Computed properties of Ge6SSeTe4 (P3m1)

The starting structure is that of GeTe (R3m), with 1/6 of the Te replaced by Se and 1/6 of the Te replaced by S in one ordered arrangement.

Method
r2SCAN+rVV10: meta-GGA DFT (our DFT code), gave the structure
rVV10: plane-wave DFT (our DFT code), relaxed for itself
vdW-DF-cx: plane-wave DFT (VASP), relaxed for itself

Computing times, on virtual CPUs of a shared AMD EPYC server
Method | k-points | One run
r2SCAN+rVV10 (our DFT code) | 8×8×1 | 55 s on 1 CPU
r2SCAN+rVV10 (VASP) | 8×8×1 | not given
rVV10 (our DFT code) | 8×8×1 | 40 s on 1 CPU
vdW-DF-cx (VASP) | 8×8×1 | not given
HLE17 (VASP) | 8×8×1 | not given
r2SCAN (VASP) | 8×8×1 | not given
r2SCANh (VASP) | 4×4×1 | not given
HSE06 (VASP) | 4×4×1 | not given
One run is the wall time to compute the 12-atom cell from scratch, at fixed geometry with those k-points, plus any analysis of its bands, orbitals and charges, which differs between methods.

The formation energy's elemental references include the S8 molecule.

Structure
The crystal is trigonal (P3m1). Its primitive cell in POSCAR format:
Ge6SSeTe4
1.0
4.0678 0 0
-2.0339 3.5228 0
0 0 21.1834
S Ge Se Te
1 6 1 4
Direct
0.3333 0.6667 0.8963
0 0 0.9893
0.3333 0.6667 0.1649
0.6667 0.3333 0.3394
0 0 0.5129
0.3333 0.6667 0.6697
0.6667 0.3333 0.8446
0.6667 0.3333 0.5722
0 0 0.2358
0.3333 0.6667 0.4102
0 0 0.741
0.6667 0.3333 0.0606

Properties
Formation energy (eV/atom): r2SCAN+rVV10 gives −0.081, rVV10 gives −0.176, vdW-DF-cx gives −0.193
Bulk modulus (GPa): rVV10 gives 35
Shear modulus (GPa): rVV10 gives 19

Stability
The polar vibrations of monochalcogenides of Ge, Sn or Pb are sensitive to the pseudopotential, the basis and, with a narrow gap or none, the k-mesh. Under one functional, two programs can differ on them by tens of cm⁻¹, and even on whether the cell is stable, so a difference between methods needn't come from the functional. At 0 K, rVV10 finds no imaginary vibration at the zone centre.